Relaxed structures: FeCo2Ge

In FeCo2Ge, one Ge atom in 8 was replaced by Ti, Mo or Ru. All runs used one cell of 32 atoms, in which the atoms and the lattice relaxed.

Ti substituting for Ge in FeCo2Ge (Fm-3m), 1 in 8, spin-polarized, relaxed in r2SCAN:
{"group": "Fm-3m", "cell": {"a": 11.442}, "sites": [["Co", "32f", 0.125, 0.125, 0.125], ["Co", "32f", 0.1252, 0.1252, 0.3748], ["Fe", "8c", 0.25, 0.25, 0.25], ["Fe", "24e", 0, 0, 0.2491], ["Ge", "4a", 0, 0, 0], ["Ge", "24d", 0, 0.25, 0.25], ["Ti", "4b", 0, 0, 0.5]]}

Ti substituting for Ge in FeCo2Ge (Fm-3m), 1 in 8, spin-polarized, relaxed in PBEsol:
{"group": "Fm-3m", "cell": {"a": 11.311}, "sites": [["Co", "32f", 0.1246, 0.1246, 0.1246], ["Co", "32f", 0.1271, 0.1271, 0.3729], ["Fe", "8c", 0.25, 0.25, 0.25], ["Fe", "24e", 0, 0, 0.253], ["Ge", "4a", 0, 0, 0], ["Ge", "24d", 0, 0.25, 0.25], ["Ti", "4b", 0, 0, 0.5]]}

Mo substituting for Ge in FeCo2Ge (Fm-3m), 1 in 8, spin-polarized, relaxed in r2SCAN:
{"group": "Fm-3m", "cell": {"a": 11.467}, "sites": [["Co", "32f", 0.1251, 0.1251, 0.1251], ["Co", "32f", 0.1256, 0.1256, 0.3744], ["Fe", "8c", 0.25, 0.25, 0.25], ["Fe", "24e", 0, 0, 0.2486], ["Ge", "4a", 0, 0, 0], ["Ge", "24d", 0, 0.25, 0.25], ["Mo", "4b", 0, 0, 0.5]]}

Mo substituting for Ge in FeCo2Ge (Fm-3m), 1 in 8, spin-polarized, relaxed in PBEsol:
{"group": "Fm-3m", "cell": {"a": 11.307}, "sites": [["Co", "32f", 0.1243, 0.1243, 0.1243], ["Co", "32f", 0.1293, 0.1293, 0.3707], ["Fe", "8c", 0.25, 0.25, 0.25], ["Fe", "24e", 0, 0, 0.2569], ["Ge", "4a", 0, 0, 0], ["Ge", "24d", 0, 0.25, 0.25], ["Mo", "4b", 0, 0, 0.5]]}

Ru substituting for Ge in FeCo2Ge (Fm-3m), 1 in 8, spin-polarized, relaxed in r2SCAN:
{"group": "Fm-3m", "cell": {"a": 11.461}, "sites": [["Co", "32f", 0.1252, 0.1252, 0.1252], ["Co", "32f", 0.1253, 0.1253, 0.3747], ["Fe", "8c", 0.25, 0.25, 0.25], ["Fe", "24e", 0, 0, 0.2486], ["Ge", "4a", 0, 0, 0], ["Ge", "24d", 0, 0.25, 0.25], ["Ru", "4b", 0, 0, 0.5]]}

Ru substituting for Ge in FeCo2Ge (Fm-3m), 1 in 8, spin-polarized, relaxed in PBEsol:
{"group": "Fm-3m", "cell": {"a": 11.293}, "sites": [["Co", "32f", 0.1239, 0.1239, 0.1239], ["Co", "32f", 0.1293, 0.1293, 0.3707], ["Fe", "8c", 0.25, 0.25, 0.25], ["Fe", "24e", 0, 0, 0.2587], ["Ge", "4a", 0, 0, 0], ["Ge", "24d", 0, 0.25, 0.25], ["Ru", "4b", 0, 0, 0.5]]}
